Crystal record: Cs2NaCl3 (P-3m1)

Cs2NaCl3 was built from K2NaCl3 (P-3m1) by replacing K by Cs.

Method
VASP relaxed the cell in PBEsol, with PBE PAW potentials (Na_pv, Cl, Cs_sv), a 450 eV cutoff, Gaussian smearing of 0.02 eV. That geometry also served for G0W0@PBE (ABINIT) and MS2 (GPAW). A copy was also relaxed with the machine-learned potential PET-MAD-S 1.6+D3(BJ).

Computing times, on virtual CPUs of a shared server
Method | k-points | One run
PBEsol (VASP) | 7×7×3 | not given
MS2 (GPAW) | 7×7×3 | 3.7 min on 4 CPUs
HSE06@PBE (GPAW) | 4×4×2 | 78 s on 2 CPUs
G0W0@PBE (ABINIT) | 3×3×1 | not given
PET-MAD-S 1.6+D3(BJ) | n/a | under 1 s on 1 CPU
One run is the wall time to compute the 6-atom cell from scratch, at fixed geometry with those k-points, plus any analysis of its bands, orbitals and charges, which differs between methods.

The G0W0@PBE gap is rough, as its k-mesh is coarse.

Structure
data_Cs2NaCl3
_symmetry_space_group_name_H-M 'P-3m1'
_symmetry_Int_Tables_number 164
_cell_length_a 4.51
_cell_length_b 4.51
_cell_length_c 11.51
_cell_angle_alpha 90
_cell_angle_beta 90
_cell_angle_gamma 120
loop_
_atom_site_label
_atom_site_fract_x
_atom_site_fract_y
_atom_site_fract_z
Na1 0 0 0
Cl1 0.6667 0.3333 0.1241
Cl2 0 0 0.5
Cs1 0.3333 0.6667 0.3121

Cs has 6 Cl at 3.38 to 3.39 Å; Na has 6 Cl at 2.97 Å.

Properties
Band gap (eV): PBEsol gives 4.64, G0W0@PBE gives 7.42, MS2 gives 5.42
Formation energy (eV/atom): PBEsol gives −1.904, PET-MAD-S 1.6+D3(BJ) gives −2.211
Volume per atom (Å³): PBEsol gives 33.79, PET-MAD-S 1.6+D3(BJ) gives 33.58
Mean static permittivity: PBEsol gives 6.9
Bulk modulus (GPa): PBEsol gives 17, PET-MAD-S 1.6+D3(BJ) gives 19
Harmonic-mean electron mass (m_e): PBEsol gives 0.396, MS2 gives 0.426
Long-wavelength refractive index: PBEsol gives 1.61

In PBEsol the gap is direct; the valence edge is mainly Cl p. Local-orbital PBE+D3 in the program CP2K disagrees on the volume per atom, giving 36.54 Å³.

Stability
At 0 K, PBEsol finds no imaginary vibration at the zone centre.